Magnetic moments of Lu3Ni2Cd2Ga4 (Pmmn)

The starting structure is that of Zr3Mn2Ga6 (Pmmn), with Mn replaced by Ni, Zr replaced by Lu, and the Ga on one of its sites replaced by Cd.

Method
VASP relaxed the atoms and the lattice in PBE, with PBE PAW potentials (Ni_pv, Ga_d, Cd, Lu_3), a 520 eV cutoff, Gaussian smearing of 0.1 eV and 5×3×3 k-points along the computed cell's own vectors. The spins are collinear and spin–orbit coupling is left out, so no moment has an orbital part. An atom's moment is the part within a sphere round it, so the atoms' moments needn't add up to the cell's.

Computing times, on virtual CPUs of a shared Intel Xeon server
Method | k-points | Work | Runs | Total CPU time
PBE (VASP) | 5×3×3 | 1 cell of 22 atoms, relaxed | 5 | 8.5 h
A total includes any relaxation, mostly from another method's geometry, and further runs for band edges, spin states, other properties or references, whose cells and meshes can differ.

The PBE formation energy is against the pure elements, each relaxed by the same method, and has no fitted corrections. In a test on known compounds, such values lay typically 0.05 eV per atom from measured enthalpies, and over 0.18 in one case of ten. It doesn't show whether the crystal is stable against other compounds.

Structure
The crystal is orthorhombic, Pmmn (No. 59, origin choice 1), with a = 5.669 Å, b = 9.004 Å, c = 8.123 Å. These and the sites are of the conventional cell, and the computed one has 22 atoms.

Element | Site | Position | Spin moment in PBE (μB)
Ni | 4d | 1/4, 1/4, 1/2 | 0.00
Ga | 2a | 0, 0, 0.3526 | 0.00
Ga | 2b | 0, 1/2, 0.4453 | 0.00
Ga | 4f | 0.2247, 0, 0.0305 | 0.00
Cd | 4e | 0, 0.3281, 0.7640 | 0.00
Lu | 4e | 0, 0.2882, 0.1666 | 0.00
Lu | 2a | 0, 0, 0.6992 | 0.00

Results
Net spin moment of the 22-atom cell: PBE gives 0.00 μB
Formation energy: PBE gives −0.356 eV/atom
Volume: PBE gives 18.85 Å³ per atom

In PBE the state given has no atom with a moment of 0.1 μB or more, and no gap or one of under 0.1 eV. Its spins started with sizes of 1.5 μB on Ni. The crystal was first relaxed from a start with parallel spins, and two other patterns of signs were then tried at that geometry. Both ended with much the same moments as the first. An order that wasn't tried may lie lower. The relaxation kept the symmetry of the atoms and their starting spins. Any distortions of under 0.02 Å were then averaged out.